Relaxed structures: Ta6W5Al

In Ta6W5Al, one W atom in 10 (site 3 of 3) was replaced by Cr, Zr or Re. All runs used one cell of 24 atoms, in which the atoms and the lattice relaxed.

Ta6W5Al (C2/m), relaxed in r2SCAN:
{"group": "C2/m", "cell": {"a": 7.892, "b": 13.737, "c": 4.55, "beta": 125.17}, "sites": [["Al", "2b", 0, 0.5, 0], ["Ta", "4i", 0.2429, 0, 0.243], ["Ta", "8j", 0.2473, 0.1679, 0.7475], ["W", "2c", 0, 0, 0.5], ["W", "4g", 0, 0.1683, 0], ["W", "4h", 0, 0.3393, 0.5]]}

Ta6W5Al (C2/m), relaxed in PBEsol:
{"group": "C2/m", "cell": {"a": 7.857, "b": 13.637, "c": 4.528, "beta": 125.17}, "sites": [["Al", "2b", 0, 0.5, 0], ["Ta", "4i", 0.2427, 0, 0.243], ["Ta", "8j", 0.2471, 0.168, 0.7472], ["W", "2c", 0, 0, 0.5], ["W", "4g", 0, 0.1683, 0], ["W", "4h", 0, 0.3391, 0.5]]}

Ta6W5Al (C2/m), relaxed in HSE06:
{"group": "C2/m", "cell": {"a": 7.876, "b": 13.753, "c": 4.546, "beta": 125.18}, "sites": [["Al", "2b", 0, 0.5, 0], ["Ta", "4i", 0.2426, 0, 0.2427], ["Ta", "8j", 0.2472, 0.1678, 0.7476], ["W", "2c", 0, 0, 0.5], ["W", "4g", 0, 0.1683, 0], ["W", "4h", 0, 0.3395, 0.5]]}

Cr substituting for W (site 3 of 3) in Ta6W5Al (C2/m), 1 in 10, relaxed in r2SCAN:
24
Lattice="4.5368 6.4191 0 -4.5416 6.4225 0 -2.2684 -3.2096 6.85" pbc="T T T"
Ta -0.003 7.971 0.001
Al -2.254 9.636 0.021
Al 2.247 9.627 0.021
Ta -0.004 11.291 0.001
W -0.001 3.21 2.197
W -0.004 9.631 2.206
W -0.003 0.005 2.303
Ta -2.27 1.577 2.317
Ta -2.268 4.833 2.305
Ta 2.267 4.844 2.317
W 0.001 6.415 2.303
Ta -2.276 8.011 2.305
W -2.27 3.207 4.545
W 2.267 3.214 4.545
Cr -2.27 0.001 4.645
Ta -0.025 1.604 4.552
Ta -4.568 4.818 4.554
Ta 0.023 4.817 4.552
W -2.272 6.422 4.65
Ta 0.024 8.025 4.554
Ta -2.271 -1.617 6.807
Ta -2.268 1.619 6.807
W -4.54 3.212 6.844
W -0.001 3.21 6.847

Cr substituting for W (site 3 of 3) in Ta6W5Al (C2/m), 1 in 10, relaxed in PBEsol:
24
Lattice="4.5165 6.3896 0 -4.5187 6.3912 0 -2.2583 -3.1948 6.7999" pbc="T T T"
Ta -0.002 7.932 0.001
Al -2.241 9.59 0.02
Al 2.238 9.582 0.02
Ta -0.001 11.239 0.001
W -0.001 3.195 2.184
W -0.002 9.586 2.193
W -0.004 0.006 2.288
Ta -2.258 1.568 2.301
Ta -2.258 4.811 2.29
Ta 2.257 4.823 2.301
W 0.003 6.384 2.288
Ta -2.262 7.97 2.29
Ta -0.024 1.599 4.517
W -2.259 3.191 4.511
W 2.258 3.2 4.511
Ta -4.543 4.793 4.519
Ta 0.023 4.792 4.517
Ta 0.024 7.989 4.519
Cr -2.259 0 4.607
W -2.26 6.391 4.613
Ta -2.261 -1.611 6.758
Ta -2.257 1.612 6.758
W -4.518 3.196 6.794
W -0.001 3.195 6.797

Cr substituting for W (site 3 of 3) in Ta6W5Al (C2/m), 1 in 10, relaxed in HSE06:
24
Lattice="4.53 6.4076 0 -4.5356 6.4116 0 -2.265 -3.2038 6.8564" pbc="T T T"
Ta -0.002 7.956 0.002
Al -2.248 9.62 0.026
Al 2.239 9.609 0.026
Ta -0.006 11.273 0.002
W -0.001 3.205 2.198
W -0.004 9.614 2.207
W 0.001 0.004 2.303
Ta -2.266 1.571 2.323
Ta -2.264 4.824 2.307
Ta 2.263 4.839 2.323
W -0.004 6.406 2.303
Ta -2.274 7.997 2.307
W -2.267 3.208 4.549
W 2.264 3.202 4.549
Ta -0.031 1.597 4.558
Ta -4.568 4.814 4.56
Ta 0.029 4.813 4.558
Ta 0.03 8.007 4.56
Cr -2.266 0.001 4.651
W -2.269 6.411 4.654
Ta -2.267 -1.611 6.804
Ta -2.266 1.613 6.804
W -4.534 3.207 6.849
W -0.001 3.205 6.854

Cr substituting for W (site 3 of 3) in Ta6W5Al (C2/m), 1 in 10, relaxed in HISS:
24
Lattice="4.52 6.3925 0 -4.5311 6.4003 0 -2.26 -3.1963 6.8577" pbc="T T T"
Ta -0.007 7.943 0.002
Al -2.246 9.602 0.03
Al 2.229 9.588 0.03
Ta -0.01 11.247 0.002
W -0.003 3.198 2.203
W -0.008 9.595 2.212
Ta -2.264 1.568 2.325
Ta -2.261 4.813 2.306
Ta 2.258 4.828 2.325
W -4.525 6.403 2.296
W -0.012 6.394 2.296
Ta -2.275 7.984 2.306
Cr -2.263 0.002 4.648
Ta -0.035 1.589 4.561
W -2.264 3.209 4.555
Ta -4.569 4.81 4.563
Ta 0.03 4.807 4.561
W -2.268 6.398 4.649
Ta 0.032 7.986 4.563
W -2.272 9.588 4.555
Ta -2.265 -1.601 6.801
Ta -2.261 1.605 6.801
W -4.528 3.202 6.849
W -0.003 3.198 6.856

Zr substituting for W (site 3 of 3) in Ta6W5Al (C2/m), 1 in 10, relaxed in r2SCAN:
24
Lattice="4.5712 6.49 0 -4.5807 6.4966 0 -2.2856 -3.245 6.8955" pbc="T T T"
W -2.293 6.495 0.013
W 2.283 6.492 0.004
Ta 0.001 1.504 0.086
Ta -0.006 4.989 0.086
W -0.002 3.247 2.209
W -0.007 9.74 2.201
W -0.002 -0.001 2.325
Ta -2.3 1.626 2.276
Ta -2.299 4.892 2.301
Ta 2.296 4.867 2.276
W -0.003 6.495 2.325
Ta -2.287 8.098 2.301
Ta 0.054 1.679 4.575
W -2.297 3.238 4.569
W 2.292 3.255 4.569
Ta -4.525 4.823 4.573
Ta -0.058 4.814 4.575
Ta -0.06 8.167 4.573
Zr -2.288 0.002 4.716
W -2.293 6.495 4.676
Al -4.564 0.011 6.869
Al -0.012 -0.008 6.869
Ta -2.296 4.839 6.89
Ta -2.29 8.15 6.89

Zr substituting for W (site 3 of 3) in Ta6W5Al (C2/m), 1 in 10, relaxed in PBEsol:
24
Lattice="4.5396 6.464 0 -4.5504 6.4716 0 -2.2698 -3.232 6.8416" pbc="T T T"
W -2.278 6.47 0.01
W 2.267 6.466 0.004
Ta 0 1.501 0.073
Ta -0.005 4.967 0.073
W -0.003 3.234 2.196
W -0.008 9.702 2.186
W -0.001 -0.002 2.305
Ta -2.284 1.618 2.266
Ta -2.283 4.876 2.287
Ta 2.278 4.85 2.266
W -0.005 6.47 2.305
Ta -2.273 8.063 2.287
Ta 0.044 1.671 4.539
W -2.28 3.233 4.532
Ta -4.506 4.806 4.538
Ta -0.049 4.797 4.539
Ta -0.05 8.134 4.538
W -2.276 9.707 4.532
W -2.278 6.47 4.637
Zr -2.273 0.002 4.682
Al -4.532 0.01 6.82
Al -0.013 -0.006 6.82
Ta -2.281 4.817 6.834
Ta -2.275 8.122 6.834

Zr substituting for W (site 3 of 3) in Ta6W5Al (C2/m), 1 in 10, relaxed in HSE06:
24
Lattice="4.573 6.477 0 -4.5838 6.4845 0 -2.2865 -3.2385 6.8999" pbc="T T T"
W -2.295 6.483 0.016
W 2.284 6.479 0.005
Ta 0.001 1.494 0.101
Ta -0.006 4.987 0.101
W -0.003 3.24 2.207
W -0.008 9.721 2.201
W -0.004 -0.001 2.329
Ta -2.303 1.622 2.272
Ta -2.301 4.881 2.299
Ta 2.298 4.858 2.272
W -0.001 6.482 2.329
Ta -2.288 8.084 2.299
Ta 0.061 1.68 4.578
W -2.3 3.222 4.573
W 2.295 3.259 4.573
Ta -4.518 4.813 4.573
Ta -0.067 4.8 4.578
Ta -0.071 8.152 4.573
Zr -2.289 0.002 4.713
W -2.295 6.483 4.681
Al -0.011 -0.009 6.868
Ta -2.298 4.832 6.894
Al 0.005 6.49 6.868
Ta -2.291 8.133 6.894

Zr substituting for W (site 3 of 3) in Ta6W5Al (C2/m), 1 in 10, relaxed in HISS:
24
Lattice="4.5777 6.4615 0 -4.586 6.4673 0 -2.2888 -3.2308 6.9003" pbc="T T T"
W -2.295 6.466 0.019
W 2.287 6.463 0.005
Ta -0.01 8.05 0
Ta -0.002 11.343 0
Ta 0.001 1.499 0.11
Ta -0.005 4.966 0.11
W -0.002 3.232 2.216
W -0.006 9.697 2.207
W -0.008 -0.003 2.335
Ta -2.301 1.625 2.264
Ta 2.296 4.84 2.264
Ta -2.303 4.862 2.299
W 0.004 6.468 2.335
Ta -2.288 8.069 2.299
Ta 0.074 1.678 4.577
W -2.301 3.197 4.581
W 2.296 3.267 4.581
Ta -4.511 4.799 4.57
Ta -0.078 4.787 4.577
Ta -0.079 8.133 4.57
Zr -2.291 0.001 4.674
W -2.295 6.466 4.681
Al -4.592 6.455 6.865
Al 0.002 6.476 6.865

Re substituting for W (site 3 of 3) in Ta6W5Al (C2/m), 1 in 10, relaxed in r2SCAN:
24
Lattice="4.5471 6.4428 0 -4.5458 6.4419 0 -2.2736 -3.2214 6.8608" pbc="T T T"
Ta 0.002 7.999 0.002
Al -2.25 9.662 0.018
Al 2.252 9.665 0.018
Ta 0 11.328 0.002
W 0 3.221 2.203
W 0.001 9.664 2.209
W -0.001 0.002 2.308
Ta -2.272 1.591 2.307
Ta -2.271 4.847 2.31
Ta 2.273 4.851 2.307
W 0.001 6.44 2.308
Ta -2.275 8.038 2.31
Re -2.273 0 4.635
Ta -0.008 1.619 4.557
W -2.272 3.22 4.554
W 2.273 3.222 4.554
Ta -4.555 4.822 4.558
Ta 0.009 4.824 4.557
Ta 0.01 8.063 4.558
W -2.273 6.442 4.655
Ta -2.273 -1.637 6.842
Ta -2.273 1.636 6.842
W -4.546 3.221 6.857
W 0 3.221 6.858

Re substituting for W (site 3 of 3) in Ta6W5Al (C2/m), 1 in 10, relaxed in PBEsol:
24
Lattice="4.5261 6.4142 0 -4.522 6.4113 0 -2.2631 -3.2071 6.8128" pbc="T T T"
Ta 0.004 7.963 0.002
Al -2.238 9.617 0.017
Al 2.244 9.621 0.017
Ta 0.002 11.276 0.002
W 0.001 3.206 2.192
W 0.003 9.619 2.197
W -0.001 0.002 2.292
Ta -2.26 1.583 2.293
Ta -2.259 4.825 2.296
Ta 2.262 4.83 2.293
W 0.003 6.411 2.292
Ta -2.261 7.999 2.296
Ta -0.008 1.613 4.523
W -2.261 3.204 4.522
W 2.263 3.209 4.522
Ta -4.531 4.797 4.524
Ta 0.01 4.8 4.523
Ta 0.011 8.027 4.524
Re -2.262 -0.001 4.598
W -2.26 6.412 4.619
Ta -2.262 -1.631 6.795
Ta -2.262 1.63 6.795
W -4.523 3.205 6.81
W 0.001 3.206 6.81

Re substituting for W (site 3 of 3) in Ta6W5Al (C2/m), 1 in 10, relaxed in HSE06:
24
Lattice="4.5411 6.4319 0 -4.5416 6.4322 0 -2.2705 -3.2159 6.8629" pbc="T T T"
Ta 0.001 7.985 0.003
Al -2.247 9.648 0.021
Al 2.246 9.649 0.021
Ta -0.002 11.311 0.003
W 0 3.216 2.202
W 0 9.648 2.208
W 0 0.002 2.308
Ta -2.27 1.588 2.308
Ta -2.268 4.839 2.31
Ta 2.27 4.844 2.308
W 0 6.43 2.308
Ta -2.274 8.025 2.31
Re -2.271 0 4.637
Ta -0.009 1.615 4.56
W -2.27 3.216 4.555
W 2.27 3.216 4.555
Ta -4.552 4.815 4.561
Ta 0.009 4.817 4.56
Ta 0.01 8.049 4.561
W -2.271 6.432 4.657
Ta -2.27 -1.633 6.841
Ta -2.271 1.633 6.841
W -4.541 3.216 6.858
W 0 3.216 6.86

Re substituting for W (site 3 of 3) in Ta6W5Al (C2/m), 1 in 10, relaxed in HISS:
24
Lattice="4.5321 6.4135 0 -4.5411 6.4198 0 -2.2661 -3.2067 6.86" pbc="T T T"
Ta -0.005 7.968 0.003
Al -2.25 9.626 0.022
Al 2.237 9.623 0.022
Ta -0.009 11.282 0.003
W -0.002 3.208 2.203
W -0.007 9.625 2.211
W 0.001 0.002 2.304
Ta -2.269 1.588 2.305
Ta -2.268 4.828 2.307
Ta 2.264 4.829 2.305
W -0.006 6.415 2.304
Ta -2.277 8.009 2.307
Re -2.268 0.002 4.633
Ta -0.011 1.609 4.561
W -2.269 3.212 4.556
W 2.265 3.205 4.556
Ta -4.552 4.809 4.562
Ta 0.007 4.808 4.561
Ta 0.007 8.027 4.562
W -2.273 6.418 4.652
Ta -2.268 -1.624 6.835
Ta -2.269 1.627 6.835
W -4.539 3.211 6.854
W -0.002 3.208 6.857
